Relaxed structures: CdSnZn2Te4

The Zn and Cd atoms of CdSnZn2Te4 were arranged in different patterns on the sites that they share. All patterns used one cell of 16 atoms with 6 of these sites, and the atoms and the lattice relaxed.

CdSnZn2Te4 (C2), relaxed in PBEsol (VASP):
{"group": "C2", "cell": {"a": 9.2, "b": 12.51, "c": 6.513, "beta": 134.92}, "sites": [["Cd", "2b", 0, 0.7501, 0.5], ["Sn", "2a", 0, 0.5004, 0], ["Te", "4c", 0.2094, 0.1321, 0.4431], ["Te", "4c", 0.2342, 0.8676, 0.0243], ["Zn", "2a", 0, 0.9999, 0], ["Zn", "2b", 0, 0.25, 0.5]]}

CdSnZn2Te4 (Fmm2), relaxed in PBEsol (VASP):
{"group": "Fmm2", "cell": {"a": 8.948, "b": 8.953, "c": 13.29}, "sites": [["Cd", "4a", 0, 0, 0], ["Sn", "4a", 0, 0, 0.4999], ["Te", "8c", 0, 0.2343, 0.8577], ["Te", "8d", 0.2344, 0, 0.1424], ["Zn", "8b", 0.25, 0.25, 0.25]]}
